Relaxed structures: K2ReBr6

Biaxial strain was applied to K2ReBr6 in the (001) plane. Positive strain is tensile. The atoms and the rest of the lattice relaxed, so that the only stress is the imposed one.

K2ReBr6 (Fm-3m), spin-polarized, not the ground state, unstable to distortion according to a learned potential, relaxed in r2SCAN (VASP):
{"group": "Fm-3m", "cell": {"a": 10.452}, "sites": [["Br", "24e", 0, 0, 0.2411], ["K", "8c", 0.25, 0.25, 0.25], ["Re", "4a", 0, 0, 0]]}

K2ReBr6 (Fm-3m), -1.2% biaxial strain in the (001) plane, spin-polarized, not the ground state, relaxed in r2SCAN (VASP):
{"group": "I4/mmm", "cell": {"a": 7.302, "c": 10.577}, "sites": [["Br", "4e", 0, 0, 0.2386], ["Br", "8h", 0.2436, 0.2436, 0], ["K", "4d", 0, 0.5, 0.25], ["Re", "2a", 0, 0, 0]]}

K2ReBr6 (Fm-3m), -1.2% biaxial strain in the (001) plane, spin-polarized, not the ground state, relaxed in PBE (VASP):
{"group": "I4/mmm", "cell": {"a": 7.438, "c": 10.776}, "sites": [["Br", "4e", 0, 0, 0.2353], ["Br", "8h", 0.2403, 0.2403, 0], ["K", "4d", 0, 0.5, 0.25], ["Re", "2a", 0, 0, 0]]}

K2ReBr6 (Fm-3m), +1.2% biaxial strain in the (001) plane, spin-polarized, not the ground state, relaxed in r2SCAN (VASP):
{"group": "I4/mmm", "cell": {"a": 7.48, "c": 10.32}, "sites": [["Br", "4e", 0, 0, 0.2439], ["Br", "8h", 0.2386, 0.2386, 0], ["K", "4d", 0, 0.5, 0.25], ["Re", "2a", 0, 0, 0]]}

K2ReBr6 (Fm-3m), +1.2% biaxial strain in the (001) plane, spin-polarized, not the ground state, relaxed in PBE (VASP):
{"group": "I4/mmm", "cell": {"a": 7.619, "c": 10.515}, "sites": [["Br", "4e", 0, 0, 0.2405], ["Br", "8h", 0.2352, 0.2352, 0], ["K", "4d", 0, 0.5, 0.25], ["Re", "2a", 0, 0, 0]]}

K2ReBr6 (Fm-3m), +2.4% biaxial strain in the (001) plane, spin-polarized, not the ground state, relaxed in r2SCAN (VASP):
{"group": "I4/mmm", "cell": {"a": 7.568, "c": 10.178}, "sites": [["Br", "4e", 0, 0, 0.247], ["Br", "8h", 0.2361, 0.2361, 0], ["K", "4d", 0, 0.5, 0.25], ["Re", "2a", 0, 0, 0]]}

K2ReBr6 (Fm-3m), +2.4% biaxial strain in the (001) plane, spin-polarized, not the ground state, relaxed in PBE (VASP):
{"group": "I4/mmm", "cell": {"a": 7.709, "c": 10.379}, "sites": [["Br", "4e", 0, 0, 0.2433], ["Br", "8h", 0.2328, 0.2328, 0], ["K", "4d", 0, 0.5, 0.25], ["Re", "2a", 0, 0, 0]]}

K2ReBr6 (Fm-3m), +2.4% biaxial strain in the (001) plane, other dimensions held, spin-polarized, not the ground state, relaxed in r2SCAN (VASP):
{"group": "I4/mmm", "cell": {"a": 7.568, "c": 10.452}, "sites": [["Br", "4e", 0, 0, 0.2412], ["Br", "8h", 0.2362, 0.2362, 0], ["K", "4d", 0, 0.5, 0.25], ["Re", "2a", 0, 0, 0]]}

K2ReBr6 (Fm-3m), +2.4% biaxial strain in the (001) plane, other dimensions held, spin-polarized, not the ground state, relaxed in PBE (VASP):
{"group": "I4/mmm", "cell": {"a": 7.709, "c": 10.647}, "sites": [["Br", "4e", 0, 0, 0.2378], ["Br", "8h", 0.2328, 0.2328, 0], ["K", "4d", 0, 0.5, 0.25], ["Re", "2a", 0, 0, 0]]}
